EuSrSiS4 (P21/m)

The starting structure is that of Sr2GeS4 (P21/m), with the Sr on one of its sites replaced by Eu, and Ge replaced by Si.

Method
VASP relaxed the atoms and the lattice in PBE+U, with PBE PAW potentials (Si, S, Sr_sv, Eu), a 520 eV cutoff, Gaussian smearing of 0.05 eV, U = 6 eV on Eu f and 4×4×3 k-points along the computed cell's own vectors. The spins are collinear and spin–orbit coupling is left out, so no moment has an orbital part. An atom's moment is the part within a sphere round it, so the atoms' moments needn't add up to the cell's. In a test, a search of spin orders like the one below ended with antiparallel spins for three in four known antiferromagnets, and with parallel ones for seven in eight ferromagnets.

Computing times, on virtual CPUs of a shared Intel Xeon server
Method | k-points | Work | Runs | Total CPU time
PBE+U (VASP) | 4×4×3 | 1 cell of 14 atoms, relaxed | 5 | 7.1 h
A total includes any relaxation, mostly from another method's geometry, and further runs for band edges, spin states, other properties or references, whose cells and meshes can differ.

The PBE+U formation energy is against the pure elements, each relaxed by the same method. It includes the fitted corrections of Wang et al. (2021) that the Materials Project uses: −0.503 eV for each S. In a test on known compounds, such values lay typically 0.05 eV per atom from measured enthalpies, and over 0.18 in one case of ten. It doesn't show whether the crystal is stable against other compounds.

Results
Property | Method and value
Net spin moment of the 14-atom cell | PBE+U gives 14.00 μB
Formation energy | PBE+U gives −1.851 eV/atom
Volume | PBE+U gives 24.83 Å³ per atom

In PBE+U the state given has parallel spins, and a gap at the computed k-points. Its spins started with sizes of 7 μB on Eu. The crystal was first relaxed from a start with parallel spins, and two other patterns of signs were then tried at that geometry. The first state is the one given. The nearest other had antiparallel spins that cancel, and lay within 1 meV per atom of Eu of it, above or below. So small a difference leaves the true order open. The relaxation kept the symmetry of the atoms and their starting spins. Any distortions of under 0.02 Å were then averaged out.

Structure
The crystal is monoclinic, P21/m (No. 11), with a = 6.621 Å, b = 6.679 Å, c = 8.268 Å, β = 108.0°. These and the sites are of the conventional cell, and the computed one has 14 atoms.

Element | Site | Position | Spin moment in PBE+U (μB)
Si | 2e | 0.2768, 1/4, 0.2007 | 0.00
S | 4f | 0.4892, 0.0014, 0.2599 | −0.01
S | 2e | 0.0819, 1/4, 0.3643 | −0.01
S | 2e | 0.1099, 1/4, 0.9358 | −0.01
Sr | 2e | 0.2287, 3/4, 0.4307 | 0.00
Eu | 2e | 0.7179, 1/4, 0.0488 | 6.73